Relaxed structures: Zr3TiN4

One point defect at a time was put into Zr3TiN4: N vacancy (next to 2 Ti and 4 Zr); Ti-on-Zr antisite; Ti vacancy. The perfect cell has 32 atoms. Its lattice was held, and the atoms relaxed.

Zr3TiN4 (Pm-3m), relaxed in r2SCAN (VASP):
{"group": "Pm-3m", "cell": {"a": 4.52}, "sites": [["N", "1a", 0, 0, 0], ["N", "3c", 0, 0.5, 0.5], ["Ti", "1b", 0.5, 0.5, 0.5], ["Zr", "3d", 0, 0, 0.5]]}

A neutral N vacancy (next to 2 Ti and 4 Zr) in Zr3TiN4 (Pm-3m), 32-atom cell, relaxed in r2SCAN (VASP):
{"group": "I4/mmm", "cell": {"a": 9.041, "c": 9.041}, "sites": [["N", "2b", 0, 0, 0.5], ["N", "4c", 0, 0.5, 0], ["N", "8h", 0.2499, 0.2499, 0.5], ["N", "16n", 0, 0.2506, 0.251], ["Ti", "4d", 0, 0.5, 0.25], ["Ti", "4e", 0, 0, 0.261], ["Zr", "8f", 0.25, 0.25, 0.25], ["Zr", "8i", 0, 0.2531, 0], ["Zr", "8j", 0, 0.2507, 0.5]]}

A neutral N vacancy (next to 2 Ti and 4 Zr) in Zr3TiN4 (Pm-3m), 32-atom cell, relaxed in PBEsol (Quantum ESPRESSO):
{"group": "I4/mmm", "cell": {"a": 8.968, "c": 8.968}, "sites": [["N", "2b", 0, 0, 0.5], ["N", "4c", 0, 0.5, 0], ["N", "8h", 0.2491, 0.2491, 0], ["N", "16n", 0, 0.2488, 0.2499], ["Ti", "4d", 0, 0.5, 0.25], ["Ti", "4e", 0, 0, 0.2663], ["Zr", "8f", 0.25, 0.25, 0.25], ["Zr", "8i", 0, 0.2564, 0], ["Zr", "8j", 0, 0.2507, 0.5]]}

A neutral Ti-on-Zr antisite in Zr3TiN4 (Pm-3m), 32-atom cell, relaxed in r2SCAN (VASP):
{"group": "I4/mmm", "cell": {"a": 9.041, "c": 9.041}, "sites": [["N", "4d", 0, 0.5, 0.25], ["N", "4e", 0, 0, 0.2457], ["N", "8f", 0.25, 0.25, 0.25], ["N", "8i", 0, 0.245, 0], ["N", "8j", 0, 0.2499, 0.5], ["Ti", "2a", 0, 0, 0], ["Ti", "8h", 0.2446, 0.2446, 0], ["Zr", "2b", 0, 0, 0.5], ["Zr", "4c", 0, 0.5, 0], ["Zr", "16n", 0, 0.2488, 0.2487]]}

A neutral Ti-on-Zr antisite in Zr3TiN4 (Pm-3m), 32-atom cell, relaxed in PBEsol (Quantum ESPRESSO):
{"group": "I4/mmm", "cell": {"a": 8.968, "c": 8.968}, "sites": [["N", "4d", 0, 0.5, 0.25], ["N", "4e", 0, 0, 0.2449], ["N", "8f", 0.25, 0.25, 0.25], ["N", "8i", 0, 0.2445, 0], ["N", "8j", 0, 0.25, 0.5], ["Ti", "2a", 0, 0, 0], ["Ti", "8h", 0.2456, 0.2456, 0], ["Zr", "2b", 0, 0, 0.5], ["Zr", "4c", 0, 0.5, 0], ["Zr", "16n", 0, 0.2488, 0.2487]]}

A neutral Ti vacancy in Zr3TiN4 (Pm-3m), 32-atom cell, relaxed in r2SCAN (VASP):
{"group": "Im-3m", "cell": {"a": 9.041}, "sites": [["N", "8c", 0.25, 0.25, 0.25], ["N", "12d", 0, 0.25, 0.5], ["N", "12e", 0, 0, 0.2665], ["Ti", "6b", 0, 0, 0.5], ["Zr", "24h", 0, 0.2483, 0.2483]]}

A neutral Ti vacancy in Zr3TiN4 (Pm-3m), 32-atom cell, relaxed in PBEsol (Quantum ESPRESSO):
{"group": "Im-3m", "cell": {"a": 8.968}, "sites": [["N", "8c", 0.25, 0.25, 0.25], ["N", "12d", 0, 0.25, 0.5], ["N", "12e", 0, 0, 0.2656], ["Ti", "6b", 0, 0, 0.5], ["Zr", "24h", 0, 0.2484, 0.2484]]}
